Relaxed structures: Ga3AlNP3

One point defect at a time was put into Ga3AlNP3: Ga-on-Al antisite; Al-on-Ga antisite (next to 3 N and 1 P); Ga interstitial. The perfect cell has 32 atoms. Its lattice was held, and the atoms relaxed.

Ga3AlNP3 (P3m1), relaxed in r2SCAN (VASP):
{"group": "P3m1", "cell": {"a": 3.7, "c": 12.172}, "sites": [["Al", "1a", 0, 0, 0.2428], ["Ga", "1a", 0, 0, 0.7716], ["Ga", "1c", "2/3", "1/3", 0.5076], ["Ga", "1c", "2/3", "1/3", 0.9751], ["N", "1c", "2/3", "1/3", 0.8142], ["P", "1a", 0, 0, 0.0488], ["P", "1a", 0, 0, 0.5777], ["P", "1c", "2/3", "1/3", 0.3142]]}

Ga3AlNP3 (P3m1), relaxed in PBEsol (VASP):
{"group": "P3m1", "cell": {"a": 3.692, "c": 12.161}, "sites": [["Al", "1a", 0, 0, 0.7576], ["Ga", "1a", 0, 0, 0.2279], ["Ga", "1c", "2/3", "1/3", 0.0255], ["Ga", "1c", "2/3", "1/3", 0.4921], ["N", "1c", "2/3", "1/3", 0.1862], ["P", "1a", 0, 0, 0.4219], ["P", "1a", 0, 0, 0.9517], ["P", "1c", "2/3", "1/3", 0.685]]}

A neutral Ga-on-Al antisite in Ga3AlNP3 (P3m1), 32-atom cell, relaxed in r2SCAN (VASP):
{"group": "P3m1", "cell": {"a": 7.401, "c": 12.172}, "sites": [["Al", "3d", 0.0005, 0.5003, 0.7573], ["Ga", "1a", 0, 0, 0.2282], ["Ga", "1a", 0, 0, 0.7576], ["Ga", "1b", "1/3", "2/3", 0.025], ["Ga", "1b", "1/3", "2/3", 0.492], ["Ga", "3d", 0, 0.5, 0.2283], ["Ga", "3d", 0.333, 0.1665, 0.4926], ["Ga", "3d", 0.3333, 0.1666, 0.0247], ["N", "1b", "1/3", "2/3", 0.1859], ["N", "3d", 0.3332, 0.1666, 0.1856], ["P", "1a", 0, 0, 0.4223], ["P", "1a", 0, 0, 0.9512], ["P", "1b", "1/3", "2/3", 0.6855], ["P", "3d", 0.0002, 0.5001, 0.9512], ["P", "3d", 0.3335, 0.1667, 0.6861], ["P", "3d", 0.5001, 0.0003, 0.4224]]}

A neutral Ga-on-Al antisite in Ga3AlNP3 (P3m1), 32-atom cell, relaxed in PBEsol (VASP):
{"group": "P3m1", "cell": {"a": 7.384, "c": 12.161}, "sites": [["Al", "3d", 0.3339, 0.1669, 0.7577], ["Ga", "1b", "1/3", "2/3", 0.2278], ["Ga", "1b", "1/3", "2/3", 0.7577], ["Ga", "1c", "2/3", "1/3", 0.0255], ["Ga", "1c", "2/3", "1/3", 0.4917], ["Ga", "3d", 0.1668, 0.3336, 0.0251], ["Ga", "3d", 0.1669, 0.3337, 0.4926], ["Ga", "3d", 0.3334, 0.1667, 0.2279], ["N", "1c", "2/3", "1/3", 0.1863], ["N", "3d", 0.1668, 0.3337, 0.1859], ["P", "1b", "1/3", "2/3", 0.422], ["P", "1b", "1/3", "2/3", 0.9511], ["P", "1c", "2/3", "1/3", 0.6847], ["P", "3d", 0.1668, 0.3337, 0.6856], ["P", "3d", 0.3329, 0.1665, 0.422], ["P", "3d", 0.3335, 0.1667, 0.9517]]}

A neutral Al-on-Ga antisite (next to 3 N and 1 P) in Ga3AlNP3 (P3m1), 32-atom cell, relaxed in r2SCAN (VASP):
{"group": "P3m1", "cell": {"a": 7.401, "c": 12.172}, "sites": [["Al", "1a", 0, 0, 0.223], ["Al", "1a", 0, 0, 0.7562], ["Al", "3d", 0.5002, 0.0003, 0.7576], ["Ga", "1b", "1/3", "2/3", 0.0243], ["Ga", "1b", "1/3", "2/3", 0.4926], ["Ga", "3d", 0.0045, 0.5022, 0.2293], ["Ga", "3d", 0.3306, 0.1653, 0.4921], ["Ga", "3d", 0.3318, 0.1659, 0.0255], ["N", "1b", "1/3", "2/3", 0.1858], ["N", "3d", 0.3201, 0.16, 0.1865], ["P", "1a", 0, 0, 0.4191], ["P", "1a", 0, 0, 0.9498], ["P", "1b", "1/3", "2/3", 0.6864], ["P", "3d", 0.3337, 0.1668, 0.6856], ["P", "3d", 0.5003, 0.0006, 0.4229], ["P", "3d", 0.5004, 0.0008, 0.9522]]}

A neutral Al-on-Ga antisite (next to 3 N and 1 P) in Ga3AlNP3 (P3m1), 32-atom cell, relaxed in PBEsol (VASP):
{"group": "P3m1", "cell": {"a": 7.384, "c": 12.161}, "sites": [["Al", "1b", "1/3", "2/3", 0.2219], ["Al", "1b", "1/3", "2/3", 0.7569], ["Al", "3d", 0.333, 0.1665, 0.7579], ["Ga", "1c", "2/3", "1/3", 0.0251], ["Ga", "1c", "2/3", "1/3", 0.4923], ["Ga", "3d", 0.1671, 0.3342, 0.0263], ["Ga", "3d", 0.1681, 0.3361, 0.4918], ["Ga", "3d", 0.3372, 0.1686, 0.2287], ["N", "1c", "2/3", "1/3", 0.1861], ["N", "3d", 0.1724, 0.3448, 0.1869], ["P", "1b", "1/3", "2/3", 0.4185], ["P", "1b", "1/3", "2/3", 0.9509], ["P", "1c", "2/3", "1/3", 0.6856], ["P", "3d", 0.1666, 0.3331, 0.6849], ["P", "3d", 0.3326, 0.1663, 0.9525], ["P", "3d", 0.3326, 0.1663, 0.4225]]}

A neutral Ga interstitial in Ga3AlNP3 (P3m1), 32-atom cell, spin-polarized, relaxed in r2SCAN (VASP):
33
Lattice="7.4007 0 0 -3.7003 6.4092 0 0 0 12.1721" pbc="T T T"
Ga 0 1.788 0.104
Ga 3.7 2.041 0.23
Ga -1.78 5.216 0.2
Ga 1.78 5.216 0.2
N 0 1.086 1.907
N 3.7 1.809 2.158
N -1.743 5.278 2.164
N 1.743 5.278 2.164
Ga 2.029 0.754 2.566
Ga 5.372 0.754 2.566
Ga 3.7 4.356 2.614
Ga 0 4.705 2.905
Ga 0 2.399 3.227
P 1.771 1.331 4.978
P 5.629 1.331 4.978
P 3.7 4.49 5.023
P 0 4.764 5.263
Ga 3.7 2.341 5.802
Ga 0 2.535 6.025
Ga -1.966 5.624 6.01
Ga 1.966 5.624 6.01
P 3.7 2.199 8.17
P 0 2.176 8.314
P -1.876 5.365 8.332
P 1.876 5.365 8.332
Al 1.892 1.103 9.095
Al 5.509 1.103 9.095
Al 0 4.301 9.189
Al 3.7 4.276 9.212
P 1.935 0.928 11.413
P 5.465 0.928 11.413
P 0 4.021 11.548
P 3.7 4.197 11.583

A neutral Ga interstitial in Ga3AlNP3 (P3m1), 32-atom cell, spin-polarized, relaxed in PBEsol (VASP):
33
Lattice="7.3838 0 0 -3.6919 6.3945 0 0 0 12.1605" pbc="T T T"
Ga 0 1.771 0.116
Ga 3.692 2.045 0.242
Ga -1.766 5.201 0.206
Ga 1.766 5.201 0.206
N 0 1.083 1.915
N 3.692 1.848 2.175
N -1.742 5.255 2.163
N 1.742 5.255 2.163
Ga 2.015 0.749 2.555
Ga 5.369 0.749 2.555
Ga 3.692 4.294 2.593
Ga 0 4.699 2.898
Ga 0 2.389 3.255
P 1.756 1.338 4.965
P 5.628 1.338 4.965
P 3.692 4.479 4.995
P 0 4.788 5.248
Ga 3.692 2.336 5.779
Ga 0 2.565 6.031
Ga -1.976 5.622 6.001
Ga 1.976 5.622 6.001
P 3.692 2.194 8.14
P 0 2.163 8.308
P -1.876 5.345 8.315
P 1.876 5.345 8.315
Al 1.896 1.097 9.088
Al 5.488 1.097 9.088
Al 0 4.29 9.184
Al 3.692 4.257 9.215
P 1.94 0.922 11.41
P 5.444 0.922 11.41
P 0 3.993 11.54
P 3.692 4.194 11.584
